Relaxed structures: Ba5Sr2

Films of Ba5Sr2 with (11-20) faces were cut to different thicknesses. Each has the bulk's composition, and bare surfaces. Indices refer to the conventional cell of the ordered crystal (R-3m). On the cubic axes of the simpler crystal in which Sr and Ba aren't told apart, (11-20) is of the type {110}. The in-plane lattice was held at the bulk's, and all atoms relaxed.

Ba5Sr2 (R-3m), relaxed in PBEsol:
{"group": "R-3m", "cell": {"a": 6.827, "c": 29.22}, "sites": [["Ba", "3a", 0, 0, 0], ["Ba", "6c", 0, 0, 0.2857], ["Ba", "6c", 0, 0, 0.4294], ["Sr", "6c", 0, 0, 0.1438]]}

Ba5Sr2 (R-3m), relaxed in r2SCAN+D4:
{"group": "R-3m", "cell": {"a": 7.034, "c": 30.118}, "sites": [["Ba", "3a", 0, 0, 0], ["Ba", "6c", 0, 0, 0.2847], ["Ba", "6c", 0, 0, 0.4297], ["Sr", "6c", 0, 0, 0.1438]]}

The (11-20) surface of Ba5Sr2 (R-3m), 3.4 Å film, relaxed in r2SCAN:
7
Lattice="10.8743 0.0016 0 -4.5895 11.3404 0 0 0 13" pbc="T T F"
Ba 7.393 0.877 6.5
Ba 0.649 2.453 6.5
Sr 4.563 4.123 6.5
Ba -2.295 5.67 6.5
Sr 1.722 7.219 6.5
Ba 5.636 8.889 6.5
Ba -1.108 10.465 6.5

The (11-20) surface of Ba5Sr2 (R-3m), 3.4 Å film, relaxed in PBEsol:
7
Lattice="10.5073 0.0001 0 -4.4361 10.9615 0 0 0 13" pbc="T T F"
Ba 7.153 0.836 6.5
Ba 0.598 2.338 6.5
Sr 4.404 3.957 6.5
Ba -2.218 5.481 6.5
Sr 1.667 7.005 6.5
Ba 5.473 8.623 6.5
Ba -1.082 10.125 6.5

The (11-20) surface of Ba5Sr2 (R-3m), 3.4 Å film, relaxed in r2SCAN+D4:
7
Lattice="10.8298 0.0016 0 -4.5707 11.2939 0 0 0 13" pbc="T T F"
Ba 7.363 0.87 6.5
Ba 0.644 2.437 6.5
Sr 4.544 4.101 6.5
Ba -2.285 5.647 6.5
Sr 1.715 7.194 6.5
Ba 5.615 8.858 6.5
Ba -1.104 10.426 6.5

The (11-20) surface of Ba5Sr2 (R-3m), 6.8 Å film, relaxed in r2SCAN:
14
Lattice="10.8743 0.0016 0 -4.5895 11.3404 0 0 0 16.4136" pbc="T T F"
Ba 7.414 0.847 6.427
Ba -1.129 10.494 6.427
Ba 0.628 2.444 6.533
Ba -2.295 5.67 6.507
Ba 5.657 8.898 6.533
Sr 4.579 4.104 6.69
Sr 1.705 7.238 6.69
Sr 4 1.568 9.724
Sr 2.285 9.774 9.724
Ba 0 0 9.907
Ba 7.952 3.228 9.881
Ba -1.667 8.114 9.881
Ba 1.166 4.824 9.986
Ba 5.119 6.518 9.986

The (11-20) surface of Ba5Sr2 (R-3m), 6.8 Å film, relaxed in PBEsol:
14
Lattice="10.5073 0.0001 0 -4.4361 10.9615 0 0 0 16.4136" pbc="T T F"
Ba 7.171 0.82 6.484
Ba -2.218 5.481 6.548
Ba -1.1 10.141 6.484
Ba 0.592 2.353 6.562
Ba 5.479 8.609 6.562
Sr 4.423 3.959 6.701
Sr 1.648 7.002 6.701
Sr 3.866 1.522 9.713
Sr 2.205 9.44 9.713
Ba 0 0 9.866
Ba 7.697 3.128 9.851
Ba 1.118 4.66 9.93
Ba 4.953 6.301 9.93
Ba -1.626 7.833 9.851

The (11-20) surface of Ba5Sr2 (R-3m), 6.8 Å film, relaxed in r2SCAN+D4:
14
Lattice="10.8298 0.0016 0 -4.5707 11.2939 0 0 0 16.4136" pbc="T T F"
Ba 7.384 0.842 6.426
Ba -1.125 10.453 6.426
Ba 0.624 2.434 6.534
Ba -2.285 5.647 6.503
Ba 5.635 8.862 6.534
Sr 4.561 4.086 6.688
Sr 1.698 7.209 6.688
Sr 3.984 1.562 9.726
Sr 2.275 9.733 9.726
Ba 0 0 9.91
Ba 7.92 3.215 9.88
Ba -1.661 8.081 9.88
Ba 1.161 4.806 9.987
Ba 5.098 6.489 9.987

The (11-20) surface of Ba5Sr2 (R-3m), 10.2 Å film, relaxed in r2SCAN:
21
Lattice="10.8743 0.0016 0 -4.5895 11.3404 0 0 0 19.8273" pbc="T T F"
Ba 7.413 0.831 6.434
Ba 0.616 2.426 6.415
Ba -2.295 5.67 6.425
Ba 5.669 8.916 6.415
Ba -1.128 10.511 6.434
Sr 4.551 4.054 6.625
Sr 1.734 7.288 6.625
Ba 0 0 9.914
Sr 4.011 1.581 9.914
Ba 7.971 3.247 9.914
Ba 1.163 4.818 9.914
Ba 5.121 6.523 9.914
Ba -1.686 8.095 9.914
Sr 2.273 9.761 9.914
Sr 4.551 4.054 13.202
Sr 1.734 7.288 13.202
Ba 7.413 0.831 13.393
Ba 0.616 2.426 13.412
Ba -2.295 5.67 13.403
Ba 5.669 8.916 13.412
Ba -1.128 10.511 13.393

The (11-20) surface of Ba5Sr2 (R-3m), 10.2 Å film, relaxed in PBEsol:
21
Lattice="10.5073 0.0001 0 -4.4361 10.9615 0 0 0 19.8273" pbc="T T F"
Ba 7.17 0.803 6.528
Ba 0.575 2.34 6.507
Ba -2.218 5.481 6.537
Ba 5.497 8.622 6.507
Ba -1.099 10.159 6.528
Sr 4.397 3.916 6.71
Sr 1.674 7.046 6.71
Ba 0 0 9.914
Sr 3.873 1.521 9.914
Ba 7.705 3.14 9.914
Ba 1.117 4.647 9.914
Ba 4.954 6.315 9.914
Ba -1.634 7.821 9.914
Sr 2.199 9.441 9.914
Sr 4.397 3.916 13.118
Sr 1.674 7.046 13.118
Ba 7.17 0.803 13.299
Ba 0.575 2.34 13.32
Ba -2.218 5.481 13.29
Ba 5.497 8.622 13.32
Ba -1.099 10.159 13.299

The (11-20) surface of Ba5Sr2 (R-3m), 10.2 Å film, relaxed in r2SCAN+D4:
21
Lattice="10.8298 0.0016 0 -4.5707 11.2939 0 0 0 19.8273" pbc="T T F"
Ba 7.382 0.826 6.435
Ba 0.612 2.416 6.419
Ba -2.285 5.647 6.428
Ba 5.647 8.88 6.419
Ba -1.123 10.47 6.435
Sr 4.531 4.037 6.627
Sr 1.728 7.259 6.627
Ba 0 0 9.914
Sr 3.993 1.573 9.914
Ba 7.935 3.232 9.914
Ba 1.158 4.799 9.914
Ba 5.101 6.497 9.914
Ba -1.676 8.064 9.914
Sr 2.266 9.722 9.914
Sr 4.531 4.037 13.201
Sr 1.728 7.259 13.201
Ba 7.382 0.826 13.392
Ba 0.612 2.416 13.408
Ba -2.285 5.647 13.399
Ba 5.647 8.88 13.408
Ba -1.123 10.47 13.392
